Crystal record: Co5Al2In (Cmmm)

This crystal was built from Ni5Al3 (Cmmm) by replacing 33.3% of the Al by In in an ordered pattern, then replacing Ni by Co.

Method
We optimised the atoms and lattice with plane-wave r2SCAN in VASP, keeping the symmetry. For comparison we relaxed it with PBEsol (VASP) and the machine-learned potential PET-OMat-S.

Computing times, on virtual CPUs of a shared AMD EPYC server
Method | k-points | One run
r2SCAN (VASP) | 7×7×10 | not given
r2SCAN (GPAW) | 7×7×10 | 9 min on 8 CPUs
PBEsol (VASP) | 7×7×10 | not given
PET-OMat-S | n/a | under 1 s on 1 CPU
PBEsol+DMFT (w2dynamics) | 8×8×8 | not given
One run is the wall time to compute the 8-atom cell from scratch, at fixed geometry with those k-points, plus any analysis of its bands, orbitals and charges, which differs between methods. DMFT's k-points and times are for primitive cells, which can have fewer atoms, and one run covers its bands and all the iterations of its loop.

The cell's proportions changed by 28% as it relaxed. r2SCAN tends to overstate a metal's moments. The density of states is a broadened average over interpolated bands, and can be 20% or more from the value at the Fermi level itself. Bulk Co5Al2In was computed with parallel spins. At its relaxed geometry under PBEsol, one antiparallel start ends about 65 meV per magnetic atom higher, and no other order was tried. That test may not hold for r2SCAN, which finds much larger moments.

Structure
The crystal is orthorhombic (Cmmm). Its primitive cell in fractional coordinates:
a, b, c = 5.067, 5.067, 4.088 Å; α, β, γ = 90°, 90°, 109.52°
In 0.5 0.5 0
Al 0.7527 0.2473 0.5
Al 0.2473 0.7527 0.5
Co 0 0 0
Co 0 0.5 0
Co 0.5 0 0
Co 0.2285 0.2285 0.5
Co 0.7715 0.7715 0.5

Stability
At 0 K, PET-OMat-S finds no imaginary vibration in a supercell of 64 atoms.

Properties
Property | r2SCAN | PBEsol | PET-OMat-S
Formation energy (eV/atom) | −0.172 | −0.165 | −0.157
Spin moment per atom (μB) | 0.76 | 0.56 | n/a
Volume per atom (Å³) | 12.37 | 12.01 | 12.49
Bulk modulus (GPa) | n/a | n/a | 158
Density of states at E_F (states/eV per atom) | 0.35 | 1.07 | n/a

It has no band gap in r2SCAN, and the states at the Fermi level are mainly Co d. Dynamical mean-field theory (PBEsol+DMFT in w2dynamics; U = 7.3 eV and J = 0.88 eV on Co d) describes the paramagnet at 600 K. Such results depend on U and J. The paramagnet is a metal whose quasiparticles are damped, so its mass enhancement is rough. It has a mass enhancement of 3.8 and unscreened d moments of up to 1.7 μB.